Computed properties of TaVWRu (P4mm)

TaVWRu was modelled from TaVMoRu (P4mm) by replacing Mo by W.

Our DFT code relaxed the cell in r2SCAN, with our DFT code's soft PAW datasets, plane waves to 500 eV, Gaussian smearing of 0.1 eV. That geometry also served for RPA@r2SCAN (VASP). A copy was also relaxed with the hybrid HSE06 (our DFT code) and PBEsol (our DFT code).

Computing times, on virtual CPUs of a shared Intel Xeon server
Method | k-points | One run
r2SCAN (our DFT code) | 12×12×6 | 67 s on 1 CPU
r2SCAN (VASP) | 12×12×6 | not given
PBEsol (our DFT code) | 12×12×6 | 55 s on 1 CPU
r2SCAN (our DFT code, second run) | 12×12×6 | 47 s on 1 CPU
mBEEF (VASP) | 12×12×6 | not given
HSE06 (our DFT code) | 10×10×5 | 3.2 min on 2 CPUs
HSEsol (our DFT code) | 10×10×5 | 2.7 min on 2 CPUs
RPA@r2SCAN (VASP) | n/a | not given
PBEsol+DMFT (w2dynamics) | 18×18×8 | not given
One run is the wall time to compute the 4-atom cell from scratch, at fixed geometry with those k-points, plus any analysis of its bands, orbitals and charges, which differs between methods. The RPA's time for a cell covers about twenty starts of its program, on the primitive cell and several k-meshes, which count as one run. DMFT's k-points and times are for primitive cells, which can have fewer atoms, and one run covers its bands and all the iterations of its loop.

The RPA's numerical error is about 5 meV per atom in a crystal with a clear gap and 15 in one without, or at times three times that, so it doesn't resolve smaller differences. The Fermi velocity is from interpolated bands, which at times puts it 10 to 20% too low. HSE06 tends to make a metal's bands too wide and its moments too large, so a GGA is often nearer to measurement. The density of states is a broadened average over interpolated bands, and can be 20% or more from the value at the Fermi level itself.

Tetragonal, P4mm (No. 99), with a = 3.112 Å, c = 6.251 Å
V 1a (0, 0, 0.497)
W 1b (1/2, 1/2, 0.266)
Ru 1b (1/2, 1/2, 0.745)
Ta 1a (0, 0, 0.998)

Formation energy (eV/atom): r2SCAN gives −0.269, HSE06 gives −0.350, PBEsol gives −0.220, RPA@r2SCAN gives −0.248
Volume per atom (Å³): r2SCAN gives 15.13, HSE06 gives 15.02, PBEsol gives 14.88
Bulk modulus (GPa): HSE06 gives 273, PBEsol gives 267
Density of states at E_F (states/eV per atom): r2SCAN gives 0.42, HSE06 gives 0.26, PBEsol gives 0.52
Shear modulus (GPa): HSE06 gives 121, PBEsol gives 108
Debye temperature from elasticity (K): HSE06 gives 392, PBEsol gives 371
Highest phonon at Γ (cm⁻¹): r2SCAN gives 308, HSE06 gives 324, PBEsol gives 307
Mean Fermi velocity (10⁵ m/s): r2SCAN gives 3.6, HSE06 gives 4.3, PBEsol gives 3.3

It has no band gap in r2SCAN. It has none in HSE06 or HSEsol either. Dynamical mean-field theory (PBEsol+DMFT in w2dynamics; U = 4.7 eV and J = 0.62 eV on Ru d; U = 4.9 eV and J = 0.64 eV on V d) describes the paramagnet at 600 K. Such results depend on U and J. The paramagnet is a Fermi liquid. It has a mass enhancement of 1.1 and no large unscreened d moment.

At 0 K, r2SCAN finds no imaginary vibration at the zone centre.